Computed properties of KRb2F3 (I4/mmm)

KRb2F3 was built from KLi2F3 (I4/mmm) by replacing Li by Rb.

HSE06: hybrid DFT (VASP), gave the structure
r2SCAN: meta-GGA DFT (VASP), relaxed for itself
SevenNet-l3i5: machine-learned potential, relaxed for itself
rSCAN: meta-GGA DFT (Quantum ESPRESSO), at the HSE06 geometry

Computing times, on virtual CPUs of a shared Intel Xeon server
Method | k-points | One run
HSE06 (VASP) | 4×4×4 | not given
r2SCAN (VASP) | 6×6×6 | not given
rSCAN (Quantum ESPRESSO) | 6×6×6 | 4.8 min on 6 CPUs
MS1 (VASP) | 6×6×6 | not given
DD-r2SCANH (VASP) | 3×3×3 | not given
HSE06+BSE (VASP) | 5×5×5 | not given
SevenNet-l3i5 | n/a | under 1 s on 1 CPU
One run is the wall time to compute the 6-atom cell from scratch, at fixed geometry with those k-points, plus any analysis of its bands, orbitals and charges, which differs between methods. One run of DD-r2SCANH (VASP) leaves out the run for its permittivity. Semilocal runs correct the energies, forces and stresses of HSE06 (VASP) for a coarse k-mesh, and a single run's time leaves them out. The time of a method with +BSE in its name includes its semilocal bands and screening, but not the run whose gap it borrows.

A machine-learned potential finds that this structure, once disturbed, distorts and gains at least 260 meV per atom. The HSE06 k-mesh is coarse, which can put its gap about 0.05 eV off.

The crystal is tetragonal (I4/mmm). Its primitive cell in fractional coordinates:
a, b, c = 4.902, 4.902, 8.211 Å; α, β, γ = 107.37°, 107.37°, 90°
Rb 0.6828 0.6828 0.3656
Rb 0.3172 0.3172 0.6344
F 0.5 0.5 0
F 0.75 0.25 0.5
F 0.25 0.75 0.5
K 0 0 0

K has 4 F at 3.47 Å; Rb has 5 F at 2.65 to 2.72 Å.

Property | Method and value
Band gap (eV) | HSE06 gives 5.07, r2SCAN gives 3.96, rSCAN gives 4.01
Formation energy (eV/atom) | HSE06 gives −2.479, r2SCAN gives −2.594, SevenNet-l3i5 gives −2.469
Volume per atom (Å³) | HSE06 gives 29.81, r2SCAN gives 29.13, SevenNet-l3i5 gives 29.96
Harmonic-mean electron mass (m_e) | r2SCAN gives 0.656
Highest TO phonon at Γ (cm⁻¹) | SevenNet-l3i5 gives 241

In HSE06 the gap is nearly direct; the conduction edge is mainly K s and Rb s. The hybrid DD-r2SCANH in the program VASP disagrees on the band gap, giving 9.09 eV. LDA in the program GPAW disagrees on the volume per atom, giving 25.85 Å³. Excitons were added by the Bethe-Salpeter equation (HSE06+BSE, in VASP), on PBEsol bands moved rigidly to the gap of HSE06. In tests, such excitons' binding energies lay up to 35% above those of published calculations. The ions are held still. In a polar crystal their screening weakens the real binding, at times severalfold if it is well under 1 eV. The equation's k-mesh and limited bands can put its refractive index 5% off, or 10% near the absorption edge. HSE06's gap is often 1 to 3 eV too narrow in a wide-gap crystal, and about 1 eV in a thin film, which puts the excitons too low by as much, and an index up to 15% too high. In HSE06+BSE, the lowest direct exciton's binding energy is 1.47 eV, the lowest bright exciton's energy is 3.60 eV and the mean refractive index at 589 nm is 1.45. The binding energy counts from the smallest direct gap, and that exciton is bright.

At 0 K, PBEsol in the program VASP finds it unstable against strain.